Computed properties of Sc2Ni2Ge (Immm)

This crystal was derived from Sc2Ni2Si (Immm) by replacing Si by Ge.

Structure relaxed by r2SCAN in our DFT code. Also run on that structure: RPA@r2SCAN (VASP). Relaxed separately: PBEsol (our DFT code) and the machine-learned potential PET-OMat-S.

Computing times, on virtual CPUs of a shared AMD EPYC server
Method | k-points | One run
r2SCAN (our DFT code) | 13×13×13 | 95 s on 1 CPU
PBEsol (our DFT code) | 13×13×13 | 74 s on 1 CPU
RPA@r2SCAN (VASP) | n/a | not given
PET-OMat-S | n/a | under 1 s on 1 CPU
PBEsol+DMFT (w2dynamics) | 10×10×10 | not given
One run is the wall time to compute the 5-atom cell from scratch, at fixed geometry with those k-points, plus any analysis of its bands, orbitals and charges, which differs between methods. The RPA's time for a cell covers about twenty starts of its program, on the primitive cell and several k-meshes, which count as one run. DMFT's k-points and times are for primitive cells, which can have fewer atoms, and one run covers its bands and all the iterations of its loop.

The properties listed below are for a state with no moment on Ni. The RPA's numerical error is about 5 meV per atom in a crystal with a clear gap and 15 in one without, or at times three times that, so it doesn't resolve smaller differences. Its formation energies count from magnetic elements whose own energies can be 0.1 to 0.2 eV per atom off. The density of states is a broadened average over interpolated bands, and can be 20% or more from the value at the Fermi level itself.

Property | Method and value
Formation energy (eV/atom) | r2SCAN gives −0.678, PBEsol gives −0.699, RPA@r2SCAN gives −0.635, PET-OMat-S gives −0.659
Volume per atom (Å³) | r2SCAN gives 15.65, PBEsol gives 15.35, PET-OMat-S gives 15.91
Bulk modulus (GPa) | PBEsol gives 127, PET-OMat-S gives 112
Density of states at E_F (states/eV per atom) | r2SCAN gives 0.70, PBEsol gives 0.78
Shear modulus (GPa) | PBEsol gives 45, PET-OMat-S gives 41
Debye temperature from elasticity (K) | PBEsol gives 367, PET-OMat-S gives 353
Highest phonon at Γ (cm⁻¹) | r2SCAN gives 270, PBEsol gives 278, PET-OMat-S gives 266

It has no band gap in r2SCAN, and the states at the Fermi level are mainly Sc d and Ni d. Dynamical mean-field theory (PBEsol+DMFT in w2dynamics; U = 8.5 eV and J = 0.93 eV on Ni d) describes the paramagnet at 600 K. Such results depend on U and J. The paramagnet is a Fermi liquid. It has a mass enhancement of 1.1 and no large unscreened d moment.

At 0 K, r2SCAN finds no imaginary vibration at the zone centre.

The crystal is orthorhombic, Immm (No. 71), with a = 4.009 Å, b = 5.034 Å, c = 7.754 Å. Its sites are Ge 2b (1/2, 0, 0); Sc 4i (0, 0, 0.301); Ni 4g (0, 0.265, 0).